Relaxed structures: In2CO

In In2CO, every In atom was replaced by Ga or Tl. Each began in the structure of In2CO, and the atoms and the lattice relaxed within its symmetry.

In2CO (P3m1), relaxed in PBEsol (Quantum ESPRESSO):
{"group": "P3m1", "cell": {"a": 3.658, "c": 5.611}, "sites": [["C", "1a", 0, 0, 0.3917], ["In", "1a", 0, 0, 0.0052], ["In", "1b", "1/3", "2/3", 0.4751], ["O", "1b", "1/3", "2/3", 0.878]]}

Tl2CO (P3m1), held on the lattice of In2CO, relaxed in PBEsol (Quantum ESPRESSO):
{"group": "P3m1", "cell": {"a": 3.658, "c": 5.611}, "sites": [["C", "1a", 0, 0, 0.3995], ["O", "1b", "1/3", "2/3", 0.8741], ["Tl", "1a", 0, 0, 0.0061], ["Tl", "1b", "1/3", "2/3", 0.4703]]}
